Relaxed structures: FeRh2Ni

Films of FeRh2Ni with (11-20) faces were cut to different thicknesses. Each has the bulk's composition, and bare surfaces. The in-plane lattice was held at the bulk's, and all atoms relaxed.

The (11-20) surface of FeRh2Ni (P-6m2), 3.9 Å film, relaxed in PBEsol (Quantum ESPRESSO) (doubtful):
12
Lattice="8.1264 0 0 0 4.526 0 0 0 15.6154" pbc="T T F"
Rh 2.087 0.824 6.569
Rh 6.04 0.824 6.569
Ni 0 2.263 6.627
Fe 4.063 2.111 6.814
Ni 0 0.036 7.808
Rh 1.995 3.122 7.808
Rh 6.132 3.122 7.808
Fe 4.063 4.308 7.808
Fe 4.063 2.111 8.801
Rh 2.087 0.824 9.046
Rh 6.04 0.824 9.046
Ni 0 2.263 8.989

The (11-20) surface of FeRh2Ni (P-6m2), 5.2 Å film, relaxed in PBEsol (Quantum ESPRESSO) (doubtful):
16
Lattice="8.1264 0 0 0 4.526 0 0 0 16.9231" pbc="T T F"
Rh 2.161 0.79 6.492
Rh 5.965 0.79 6.492
Ni 0 2.18 6.778
Fe 4.063 2.219 6.816
Ni 0 4.502 7.699
Rh 2.041 3.082 7.819
Rh 6.086 3.082 7.819
Fe 4.063 4.475 7.837
Rh 2.041 0.819 9.104
Rh 6.086 0.819 9.104
Fe 4.063 2.212 9.086
Ni 0 2.239 9.225
Ni 0 4.443 10.146
Fe 4.063 4.482 10.107
Rh 2.161 3.053 10.431
Rh 5.965 3.053 10.431

The (11-20) surface of FeRh2Ni (P-6m2), 6.5 Å film, relaxed in PBEsol (Quantum ESPRESSO) (doubtful):
20
Lattice="8.1264 0 0 0 4.526 0 0 0 18.2308" pbc="T T F"
Rh 2.141 0.779 6.539
Rh 5.985 0.779 6.539
Ni 0 2.176 6.741
Fe 4.063 2.212 6.836
Rh 2.041 3.067 7.763
Rh 6.085 3.067 7.763
Ni 0 4.522 7.813
Fe 4.063 4.446 7.864
Rh 2.081 0.79 9.115
Rh 6.045 0.79 9.115
Ni 0 2.272 9.115
Fe 4.063 2.334 9.115
Fe 4.063 4.446 10.367
Ni 0 4.522 10.417
Rh 2.041 3.067 10.468
Rh 6.085 3.067 10.468
Fe 4.063 2.212 11.395
Ni 0 2.176 11.49
Rh 2.141 0.779 11.692
Rh 5.985 0.779 11.692

The (11-20) surface of FeRh2Ni (P-6m2), 7.8 Å film, relaxed in PBEsol (Quantum ESPRESSO) (doubtful):
24
Lattice="8.1264 0 0 0 4.526 0 0 0 19.5385" pbc="T T F"
Rh 2.14 0.783 6.517
Rh 5.986 0.783 6.517
Ni 0 2.168 6.788
Fe 4.063 2.186 6.872
Rh 2.04 3.072 7.808
Rh 6.086 3.072 7.808
Fe 4.063 4.438 7.845
Ni 0 4.502 7.804
Rh 2.075 0.792 9.071
Rh 6.051 0.792 9.071
Fe 4.063 2.309 9.147
Ni 0 2.258 9.197
Ni 0 4.521 10.342
Fe 4.063 0.046 10.391
Rh 2.075 3.055 10.468
Rh 6.051 3.055 10.468
Rh 2.04 0.809 11.731
Rh 6.086 0.809 11.731
Ni 0 2.239 11.734
Fe 4.063 2.175 11.693
Fe 4.063 4.449 12.667
Ni 0 4.431 12.75
Rh 2.14 3.046 13.021
Rh 5.986 3.046 13.021
